FePb2 (P42/mnm)

FePb2 was modelled from FeSb2 (Pnnm) by replacing Sb by Pb.

PBEsol: plane-wave DFT (GPAW), gave the structure
PET-OMat-S: machine-learned potential, relaxed for itself
r2SCAN: meta-GGA DFT (VASP), at the PBEsol geometry
PBE: plane-wave DFT (VASP), relaxed for itself

Computing times, on virtual CPUs of a shared server
Method | k-points | One run
PBEsol (GPAW) | 6×6×12 | 3.7 min on 8 CPUs
PBE (VASP) | 6×6×12 | not given
r2SCAN (VASP) | 6×6×12 | not given
PET-OMat-S | n/a | under 1 s on 1 CPU
One run is the wall time to compute the 6-atom cell from scratch, at fixed geometry with those k-points, plus any analysis of its bands, orbitals and charges, which differs between methods.

The density of states is a broadened average over interpolated bands, and can be 20% or more from the value at the Fermi level itself. The spins were started parallel, and another order may lie lower.

The crystal is tetragonal, P42/mnm (No. 136), with a = 6.464 Å, c = 3.384 Å. Its sites are Fe 2a (0, 0, 0); Pb 4f (0.281, 0.281, 0).

Property | Method and value
Formation energy (eV/atom) | PBEsol gives 0.383, PET-OMat-S gives 0.371
Spin moment per atom (μB) | PBEsol gives 0.34, r2SCAN gives 0.63, PBE gives 0.45
Volume per atom (Å³) | PBEsol gives 23.56, PET-OMat-S gives 24.26
Bulk modulus (GPa) | PET-OMat-S gives 75
Density of states at E_F (states/eV per atom) | PBEsol gives 0.98, r2SCAN gives 0.74, PBE gives 1.07
Highest phonon at Γ (cm⁻¹) | PET-OMat-S gives 231

It has no band gap in PBEsol, and the states at the Fermi level are mainly Fe d.

At 0 K, PBEsol in the program VASP finds no imaginary vibration at the zone centre, though local-orbital PBE in the program SIESTA finds a vibration that is very soft or unstable. In PBEsol it is unstable against its elements.